Relaxed structures: SnSSe

In a sheet of SnSSe, a fraction x of the Sn atoms was replaced by Hf. Every composition used one cell of 9 atoms with 3 of these sites, and the atoms and the in-plane lattice relaxed.

A sheet of SnSSe, relaxed in PBEsol (GPAW):
9
Lattice="9.831 0.0007 0 -0.705 3.6551 0 0 0 16.2341" pbc="T T F"
Se 8.432 1.626 6.512
S 2.122 0.409 6.678
S 4.886 2.838 6.651
Sn 0.019 0.004 8.127
Sn 6.283 1.212 8.105
Sn 2.824 2.44 8.123
S 4.22 0.814 9.569
Se 0.723 2.035 9.741
Se 6.995 3.245 9.713

A sheet of HfSn2S3Se3, relaxed in PBEsol (GPAW) (doubtful):
9
Lattice="9.8608 0.017 0 -0.7011 3.6349 0 0 0 16.262" pbc="T T F"
S 2.11 0.407 6.641
Se 8.48 1.636 6.615
S 4.977 2.845 6.641
Hf 2.859 2.436 7.95
Sn 0.009 0.002 8.243
Sn 6.288 1.213 8.166
S 4.128 0.796 9.472
Se 0.818 2.043 9.746
Se 6.97 3.23 9.787

A sheet of Hf2SnS3Se3, relaxed in PBEsol (GPAW) (doubtful):
9
Lattice="9.7633 0.0119 0 -0.696 3.6084 0 0 0 16.2702" pbc="T T F"
Se 8.46 1.632 6.539
S 4.886 2.814 6.618
S 2.074 0.4 6.761
Hf 6.274 1.21 7.958
Sn 2.787 2.409 8.186
Hf 9.043 3.616 8.219
S 4.268 0.823 9.542
Se 6.885 3.199 9.66
Se 0.66 1.999 9.814

A sheet of HfSSe, relaxed in PBEsol (GPAW) (doubtful):
9
Lattice="9.6631 0.0007 0 -0.693 3.5927 0 0 0 16.2784" pbc="T T F"
Se 8.273 1.596 6.537
S 2.082 0.402 6.713
S 4.828 2.795 6.702
Hf 0.021 0.004 8.121
Hf 6.17 1.19 8.126
Hf 2.778 2.399 8.121
S 4.129 0.797 9.557
Se 0.703 1.999 9.735
Se 6.895 3.193 9.722
